Crystal record: Gd2Ir3Rh3C2 (R-3m)

This crystal was derived from GdRh3C (Pm-3m) by making a 1 + 1 superlattice of Rh and Ir (111) planes.

The geometry is from PBEsol (VASP, 520 eV cutoff) under symmetry constraints. Values from the machine-learned potential PET-OMat-S follow a separate relaxation.

Computing times, on virtual CPUs of a shared Intel Xeon server
Method | k-points | One run
PBEsol (VASP) | 7×7×7 | not given
r2SCAN (VASP) | 7×7×7 | not given
MS-B86bl (VASP) | 7×7×7 | not given
HSE06 (VASP) | 4×4×4 | not given
PET-OMat-S | n/a | under 1 s on 1 CPU
PBEsol+DMFT (w2dynamics) | 8×8×8 | 44 min on 8 CPUs
One run is the wall time to compute the 10-atom cell from scratch, at fixed geometry with those k-points, plus any analysis of its bands, orbitals and charges, which differs between methods. DMFT's k-points and times are for primitive cells, which can have fewer atoms, and one run covers its bands and all the iterations of its loop.

The formation energy's elemental references include diamond-cubic C. PBEsol: Without U the 4f levels lie too near the Fermi level. Bulk Gd2Ir3Rh3C2 (1 + 1 superlattice) was computed with parallel spins. At its relaxed geometry under PBEsol, one antiparallel start ends within 15 meV per magnetic atom, so the true order is left open.

The crystal is trigonal (R-3m). Its primitive cell in JSON:
{"lattice_angstrom": [[2.9377, -5.0882, 0.0], [-2.9377, -5.0882, 0.0], [0.0, -3.3921, -4.8096]], "species": ["C", "C", "Ir", "Ir", "Ir", "Rh", "Rh", "Rh", "Gd", "Gd"], "fractional": [[0.7513, 0.7513, 0.7461], [0.2487, 0.2487, 0.2539], [0.0, 0.5, 0.0], [0.5, 0.5, 0.0], [0.5, 0.0, 0.0], [0.5, 0.0, 0.5], [0.0, 0.0, 0.5], [0.0, 0.5, 0.5], [0.0, 0.0, 0.0], [0.5, 0.5, 0.5]]}

Property | Method and value
Formation energy (eV/atom) | PBEsol gives −0.365, PET-OMat-S gives −0.367
Spin moment per atom (μB) | PBEsol gives 1.40
Volume per atom (Å³) | PBEsol gives 14.38, PET-OMat-S gives 14.84
Bulk modulus (GPa) | PET-OMat-S gives 209

It has no band gap in PBEsol, and the states at the Fermi level are mainly Rh d and Ir d. Dynamical mean-field theory (PBEsol+DMFT in w2dynamics; U = 4.5 eV and J = 0.67 eV on Rh d; no 4f states) describes the paramagnet at 600 K. Such results depend on U and J. The paramagnet is a Fermi liquid. It has a mass enhancement of 1.1 and no large unscreened d moment.

At 0 K, PET-OMat-S finds no imaginary vibration in a supercell of 80 atoms.